Relaxed structures: InGaP2

Biaxial strain was applied to InGaP2 in the (0001) plane. Positive strain is tensile. Indices refer to the conventional cell of the ordered crystal (P3m1). The atoms and the rest of the lattice relaxed, so that the only stress is the imposed one.

InGaP2 (P3m1), relaxed in PBE (VASP):
{"group": "P3m1", "cell": {"a": 4.042, "c": 13.355}, "sites": [["Ga", "1a", 0, 0, 0.2436], ["Ga", "1c", "2/3", "1/3", 0.0075], ["In", "1a", 0, 0, 0.758], ["In", "1c", "2/3", "1/3", 0.494], ["P", "1a", 0, 0, 0.4223], ["P", "1a", 0, 0, 0.9512], ["P", "1c", "2/3", "1/3", 0.1874], ["P", "1c", "2/3", "1/3", 0.6859]]}

InGaP2 (P3m1), relaxed in WC (Quantum ESPRESSO):
{"group": "P3m1", "cell": {"a": 3.988, "c": 13.199}, "sites": [["Ga", "1a", 0, 0, 0.2432], ["Ga", "1c", "2/3", "1/3", 0.0076], ["In", "1a", 0, 0, 0.7585], ["In", "1c", "2/3", "1/3", 0.4943], ["P", "1a", 0, 0, 0.4219], ["P", "1a", 0, 0, 0.9514], ["P", "1c", "2/3", "1/3", 0.1873], ["P", "1c", "2/3", "1/3", 0.6858]]}

InGaP2 (P3m1), relaxed in r2SCAN (VASP):
{"group": "P3m1", "cell": {"a": 4.001, "c": 13.243}, "sites": [["Ga", "1a", 0, 0, 0.2436], ["Ga", "1c", "2/3", "1/3", 0.0077], ["In", "1a", 0, 0, 0.7583], ["In", "1c", "2/3", "1/3", 0.4941], ["P", "1a", 0, 0, 0.4219], ["P", "1a", 0, 0, 0.9514], ["P", "1c", "2/3", "1/3", 0.1873], ["P", "1c", "2/3", "1/3", 0.6858]]}

InGaP2 (P3m1), relaxed in vdW-DF (SIESTA):
{"group": "P3m1", "cell": {"a": 4.122, "c": 13.639}, "sites": [["Ga", "1a", 0, 0, 0.2442], ["Ga", "1c", "2/3", "1/3", 0.0074], ["In", "1a", 0, 0, 0.7575], ["In", "1c", "2/3", "1/3", 0.4942], ["P", "1a", 0, 0, 0.423], ["P", "1a", 0, 0, 0.9504], ["P", "1c", "2/3", "1/3", 0.1873], ["P", "1c", "2/3", "1/3", 0.686]]}

InGaP2 (P3m1), +1.5% biaxial strain in the (0001) plane, relaxed in PBE (VASP):
{"group": "P3m1", "cell": {"a": 4.102, "c": 13.275}, "sites": [["Ga", "1a", 0, 0, 0.2435], ["Ga", "1c", "2/3", "1/3", 0.0068], ["In", "1a", 0, 0, 0.7567], ["In", "1c", "2/3", "1/3", 0.4932], ["P", "1a", 0, 0, 0.4236], ["P", "1a", 0, 0, 0.9514], ["P", "1c", "2/3", "1/3", 0.188], ["P", "1c", "2/3", "1/3", 0.6868]]}

InGaP2 (P3m1), +1.5% biaxial strain in the (0001) plane, relaxed in vdW-DF (SIESTA):
{"group": "P3m1", "cell": {"a": 4.184, "c": 13.566}, "sites": [["Ga", "1a", 0, 0, 0.2441], ["Ga", "1c", "2/3", "1/3", 0.0068], ["In", "1a", 0, 0, 0.7563], ["In", "1c", "2/3", "1/3", 0.4935], ["P", "1a", 0, 0, 0.4242], ["P", "1a", 0, 0, 0.9506], ["P", "1c", "2/3", "1/3", 0.1878], ["P", "1c", "2/3", "1/3", 0.6867]]}

InGaP2 (P3m1), +3% biaxial strain in the (0001) plane, relaxed in PBE (VASP):
{"group": "P3m1", "cell": {"a": 4.163, "c": 13.193}, "sites": [["Ga", "1a", 0, 0, 0.2433], ["Ga", "1c", "2/3", "1/3", 0.0061], ["In", "1a", 0, 0, 0.7555], ["In", "1c", "2/3", "1/3", 0.4925], ["P", "1a", 0, 0, 0.4249], ["P", "1a", 0, 0, 0.9516], ["P", "1c", "2/3", "1/3", 0.1885], ["P", "1c", "2/3", "1/3", 0.6876]]}

InGaP2 (P3m1), +3% biaxial strain in the (0001) plane, relaxed in vdW-DF (SIESTA):
{"group": "P3m1", "cell": {"a": 4.246, "c": 13.496}, "sites": [["Ga", "1a", 0, 0, 0.244], ["Ga", "1c", "2/3", "1/3", 0.0062], ["In", "1a", 0, 0, 0.7552], ["In", "1c", "2/3", "1/3", 0.4929], ["P", "1a", 0, 0, 0.4253], ["P", "1a", 0, 0, 0.9507], ["P", "1c", "2/3", "1/3", 0.1883], ["P", "1c", "2/3", "1/3", 0.6874]]}

InGaP2 (P3m1), +4.5% biaxial strain in the (0001) plane, relaxed in PBE (VASP):
{"group": "P3m1", "cell": {"a": 4.224, "c": 13.119}, "sites": [["Ga", "1a", 0, 0, 0.2431], ["Ga", "1c", "2/3", "1/3", 0.0055], ["In", "1a", 0, 0, 0.7543], ["In", "1c", "2/3", "1/3", 0.4918], ["P", "1a", 0, 0, 0.426], ["P", "1a", 0, 0, 0.9519], ["P", "1c", "2/3", "1/3", 0.189], ["P", "1c", "2/3", "1/3", 0.6884]]}

InGaP2 (P3m1), +4.5% biaxial strain in the (0001) plane, relaxed in WC (Quantum ESPRESSO):
{"group": "P3m1", "cell": {"a": 4.168, "c": 12.94}, "sites": [["Ga", "1a", 0, 0, 0.2425], ["Ga", "1c", "2/3", "1/3", 0.0052], ["In", "1a", 0, 0, 0.7545], ["In", "1c", "2/3", "1/3", 0.4917], ["P", "1a", 0, 0, 0.4259], ["P", "1a", 0, 0, 0.9524], ["P", "1c", "2/3", "1/3", 0.1892], ["P", "1c", "2/3", "1/3", 0.6885]]}

InGaP2 (P3m1), +4.5% biaxial strain in the (0001) plane, relaxed in r2SCAN (VASP):
{"group": "P3m1", "cell": {"a": 4.181, "c": 13.008}, "sites": [["Ga", "1a", 0, 0, 0.2432], ["Ga", "1c", "2/3", "1/3", 0.0058], ["In", "1a", 0, 0, 0.7544], ["In", "1c", "2/3", "1/3", 0.4917], ["P", "1a", 0, 0, 0.4257], ["P", "1a", 0, 0, 0.9519], ["P", "1c", "2/3", "1/3", 0.189], ["P", "1c", "2/3", "1/3", 0.6883]]}

InGaP2 (P3m1), +4.5% biaxial strain in the (0001) plane, relaxed in vdW-DF (SIESTA):
{"group": "P3m1", "cell": {"a": 4.308, "c": 13.437}, "sites": [["Ga", "1a", 0, 0, 0.2439], ["Ga", "1c", "2/3", "1/3", 0.0055], ["In", "1a", 0, 0, 0.7542], ["In", "1c", "2/3", "1/3", 0.4923], ["P", "1a", 0, 0, 0.4264], ["P", "1a", 0, 0, 0.9508], ["P", "1c", "2/3", "1/3", 0.1888], ["P", "1c", "2/3", "1/3", 0.6881]]}

InGaP2 (P3m1), +4.5% biaxial strain in the (0001) plane, other dimensions held, relaxed in PBE (VASP):
{"group": "P3m1", "cell": {"a": 4.224, "c": 13.355}, "sites": [["Ga", "1a", 0, 0, 0.2439], ["Ga", "1c", "2/3", "1/3", 0.0063], ["In", "1a", 0, 0, 0.755], ["In", "1c", "2/3", "1/3", 0.4924], ["P", "1a", 0, 0, 0.4253], ["P", "1a", 0, 0, 0.9511], ["P", "1c", "2/3", "1/3", 0.1885], ["P", "1c", "2/3", "1/3", 0.6876]]}

InGaP2 (P3m1), +4.5% biaxial strain in the (0001) plane, other dimensions held, relaxed in vdW-DF (SIESTA):
{"group": "P3m1", "cell": {"a": 4.308, "c": 13.638}, "sites": [["Ga", "1a", 0, 0, 0.2443], ["Ga", "1c", "2/3", "1/3", 0.0062], ["In", "1a", 0, 0, 0.7549], ["In", "1c", "2/3", "1/3", 0.4928], ["P", "1a", 0, 0, 0.4257], ["P", "1a", 0, 0, 0.9503], ["P", "1c", "2/3", "1/3", 0.1882], ["P", "1c", "2/3", "1/3", 0.6875]]}
